Monoclinic Y2ZrSiO7 from first principles

Y2ZrSiO7 was derived from Sc2GeSiO7 (Cm; itself made from In2Si2O7 by substitution) by replacing Sc by Y, then replacing Ge by Zr.

Our DFT code relaxed the cell in r2SCAN, with our DFT code's soft PAW datasets, plane waves to 500 eV, Gaussian smearing of 0.02 eV. That geometry also served for the hybrid HSEsol (our DFT code). A copy was also relaxed with PBEsol (VASP) and the machine-learned potential MACE-MPA-0.

Computing times, on virtual CPUs of a shared Intel Xeon (Granite Rapids) server
Method | k-points | One run
r2SCAN (our DFT code) | 5×5×6 | 2.3 min on 1 CPU
r2SCAN (VASP) | 5×5×6 | not given
PBEsol (VASP) | 5×5×6 | not given
r2SCAN+rVV10 (our DFT code) | 5×5×6 | 67 s on 1 CPU
HSEsol (our DFT code) | 3×3×3 | 3.5 min on 1 CPU
MACE-MPA-0 | n/a | under 1 s on 1 CPU
One run is the wall time to compute the 11-atom cell from scratch, at fixed geometry with those k-points, plus any analysis of its bands, orbitals and charges, which differs between methods.

The crystal is monoclinic (Cm). Its primitive cell in extended XYZ format, in Å:
11
Lattice="-3.4213 -4.6089 -0.0281 -3.4213 4.6089 -0.0281 1.0384 0 -5.0886" pbc="T T T"
O -1.353 -1.347 -1.189
O -4.31 -1.657 -4.092
O -4.31 1.657 -4.092
O -1.353 1.347 -1.189
O 0.366 0 -2.718
O -2.178 0 -3.436
O -3.941 0 -1.167
Si -1.152 0 -2.124
Y -3.402 1.815 -0.062
Y -3.402 -1.815 -0.062
Zr -4.506 0 -3.049

Y has 6 O at 2.16 to 2.50 Å; Zr has 5 O at 1.96 to 2.36 Å; Si has 4 O at 1.63 to 1.67 Å.

Property | r2SCAN | HSEsol | PBEsol | MACE-MPA-0
Band gap (eV) | 5.22 | 6.14 | 4.64 | n/a
Formation energy (eV/atom) | −3.587 | n/a | −3.413 | −3.452
Volume per atom (Å³) | 14.61 | n/a | 14.48 | 15.07
Bulk modulus (GPa) | n/a | n/a | n/a | 101
Harmonic-mean electron mass (m_e) | 0.511 | n/a | 0.493 | n/a

In r2SCAN the gap is indirect; the valence edge is mainly O p; the conduction edge is mainly Y s and O s.

At 0 K, MACE-MPA-0 finds no imaginary vibration in a supercell of 22 atoms.